Relaxed structures: TaSiAs

One point defect at a time was put into TaSiAs: Si vacancy; Ta vacancy; H interstitial. The perfect cell has 24 atoms. Its lattice was held, and the atoms relaxed.

A neutral Si vacancy in TaSiAs (P4/nmm), 24-atom cell, relaxed in PBE (GPAW):
{"group": "I-4m2", "cell": {"a": 7.032, "c": 15.869}, "sites": [["As", "8i", 0, 0.2463, 0.1914], ["As", "8i", 0, 0.2499, 0.6956], ["Si", "2b", 0, 0, 0.5], ["Si", "4f", 0, 0.5, 0.0011], ["Si", "8g", 0.2412, 0.2412, 0], ["Ta", "8i", 0, 0.2498, 0.3722], ["Ta", "8i", 0, 0.2569, 0.8723]]}

A neutral Ta vacancy in TaSiAs (P4/nmm), 24-atom cell, relaxed in PBE (GPAW):
{"group": "I4mm", "cell": {"a": 7.032, "c": 15.869}, "sites": [["As", "2a", 0, 0, 0.3112], ["As", "2a", 0, 0, 0.8012], ["As", "4b", 0, 0.5, 0.3055], ["As", "8c", 0.2472, 0.2472, 0.1909], ["Si", "8d", 0, 0.2463, 0.0023], ["Si", "8d", 0, 0.2512, 0.5002], ["Ta", "2a", 0, 0, 0.6281], ["Ta", "4b", 0, 0.5, 0.1285], ["Ta", "8c", 0.2487, 0.2487, 0.8726]]}

A neutral H interstitial in TaSiAs (P4/nmm), 24-atom cell, relaxed in PBE (GPAW):
25
Lattice="0 7.0322 0 -7.0322 0 0 3.5161 3.5161 7.9346" pbc="T T T"
Si -1.771 1.755 0.003
Si -3.533 3.51 0.006
Si -5.294 5.271 -0.001
Si -1.774 5.271 0.005
Si -3.533 7.032 0.006
H -5.976 1.755 1.483
Ta -5.306 3.509 2.008
Ta -1.777 3.516 2.017
Ta -5.306 7.033 2.008
Ta -1.777 7.026 2.017
As -3.537 1.755 3.088
As -3.536 5.271 3.093
As -0.023 5.271 3.083
As -0.089 1.755 3.179
As 1.749 3.506 4.846
As 1.749 7.036 4.846
As -1.771 3.515 4.852
As -1.771 7.027 4.852
Ta -3.541 5.271 5.915
Ta 0.009 5.271 5.896
Ta -3.537 8.787 5.912
Ta -0.018 8.787 5.945
Si -1.748 5.271 7.825
Si 3.487 7.041 7.919
Si 3.487 10.534 7.919
